Relaxed structures: Ta4C5

Films of Ta4C5 with (001) faces were cut to different thicknesses. Each has the bulk's composition, and bare surfaces. The in-plane lattice was held at the bulk's, and all atoms relaxed.

The (001) surface of Ta4C5 (I4/m), 4.4 Å film, relaxed in PBE (GPAW):
18
Lattice="7.0475 0 0 0 7.0475 0 0 0 15.1969" pbc="T T F"
C 0 0 6.174
Ta 2.063 0.736 6.58
C 4.269 1.33 6.583
Ta 6.312 2.063 6.58
C 1.33 2.779 6.583
C 5.717 4.269 6.583
Ta 0.736 4.985 6.58
C 2.779 5.717 6.583
Ta 4.985 6.312 6.58
C 2.194 0.745 8.614
Ta 4.259 1.461 8.617
C 6.302 2.194 8.614
Ta 1.461 2.788 8.617
Ta 5.586 4.259 8.617
C 0.745 4.854 8.614
Ta 2.788 5.586 8.617
C 4.854 6.302 8.614
C 3.524 3.524 9.023

The (001) surface of Ta4C5 (I4/m), 6.6 Å film, relaxed in PBE (GPAW):
27
Lattice="7.0475 0 0 0 7.0475 0 0 0 17.3939" pbc="T T F"
C 0 0 6.317
C 4.237 1.317 6.5
C 1.317 2.811 6.5
C 5.731 4.237 6.5
C 2.811 5.731 6.5
Ta 2.078 0.723 6.621
Ta 6.324 2.078 6.621
Ta 0.723 4.969 6.621
Ta 4.969 6.324 6.621
C 2.131 0.72 8.697
Ta 4.244 1.478 8.697
C 6.328 2.131 8.697
Ta 1.478 2.804 8.697
C 3.524 3.524 8.697
Ta 5.57 4.244 8.697
C 0.72 4.916 8.697
Ta 2.804 5.57 8.697
C 4.916 6.328 8.697
Ta 2.078 0.723 10.773
Ta 6.324 2.078 10.773
Ta 0.723 4.969 10.773
Ta 4.969 6.324 10.773
C 4.237 1.317 10.894
C 1.317 2.811 10.894
C 5.731 4.237 10.894
C 2.811 5.731 10.894
C 0 0 11.077

The (001) surface of Ta4C5 (I4/m), 8.8 Å film, relaxed in PBE (GPAW):
36
Lattice="7.0475 0 0 0 7.0475 0 0 0 19.5908" pbc="T T F"
C 0 0 6.291
C 4.255 1.321 6.507
C 1.321 2.792 6.507
C 5.726 4.255 6.507
C 2.792 5.726 6.507
Ta 2.083 0.749 6.611
Ta 6.298 2.083 6.611
Ta 0.749 4.965 6.611
Ta 4.965 6.298 6.611
C 2.148 0.735 8.666
Ta 4.24 1.475 8.725
C 6.312 2.148 8.666
Ta 1.475 2.807 8.725
Ta 5.573 4.24 8.725
C 0.735 4.9 8.666
Ta 2.807 5.573 8.725
C 4.9 6.312 8.666
C 3.524 3.524 8.781
C 0 0 10.81
Ta 2.049 0.716 10.866
C 4.259 1.376 10.924
Ta 6.331 2.049 10.866
C 1.376 2.789 10.924
C 5.671 4.259 10.924
Ta 0.716 4.998 10.866
C 2.789 5.671 10.924
Ta 4.998 6.331 10.866
Ta 4.273 1.441 12.98
Ta 1.441 2.774 12.98
Ta 5.607 4.273 12.98
Ta 2.774 5.607 12.98
C 2.202 0.732 13.084
C 6.316 2.202 13.084
C 0.732 4.845 13.084
C 4.845 6.316 13.084
C 3.524 3.524 13.3
